Ta3Se2 (Aem2)

Ta3Se2 was modelled from Ta3S2 (Aem2) by replacing S by Se.

Method
We optimised the atoms and lattice with plane-wave PBE, keeping the symmetry. For comparison we relaxed it with the machine-learned potential MACE-MPA-0.

Computing times, on virtual CPUs of a shared Intel Xeon (Granite Rapids) server
Method | k-points | One run
PBE | 4×6×6 | 3.7 min on 6 CPUs
MACE-MPA-0 | n/a | under 1 s on 1 CPU
One run is the wall time to compute the 20-atom cell from scratch, at fixed geometry with those k-points, plus any analysis of its bands, orbitals and charges, which differs between methods.

An atom moved by 0.8 Å as the cell relaxed, so its bonds may not be those that it was built with. The cell's proportions changed by 29% as it relaxed. The density of states is a broadened average over interpolated bands, and can be 20% or more from the value at the Fermi level itself.

Structure
data_Ta3Se2
_symmetry_space_group_name_H-M 'Aem2'
_symmetry_Int_Tables_number 39
_cell_length_a 7.608
_cell_length_b 22.467
_cell_length_c 5.671
_cell_angle_alpha 90
_cell_angle_beta 90
_cell_angle_gamma 90
loop_
_atom_site_label
_atom_site_fract_x
_atom_site_fract_y
_atom_site_fract_z
Se1 0.157 0.0763 0.3633
Se2 0.5846 0.1373 0.3737
Ta1 0.6541 0.25 0.4776
Ta2 0.0037 0.25 0.2476
Ta3 0.2753 0.186 0.4969
Ta4 0.0968 0.1432 0.9985

Properties
Method | Formation energy (eV/atom) | Volume per atom (Å³) | Bulk modulus (GPa) | Density of states within 0.4 eV of E_F (states/eV per atom)
PBE | −0.541 | 24.24 | n/a | 0.28
MACE-MPA-0 | −0.512 | 22.85 | 27 | n/a

It has no band gap in PBE, and the states at the Fermi level are mainly Ta d.

Stability
At 0 K, MACE-MPA-0 finds no imaginary vibration in a supercell of 40 atoms.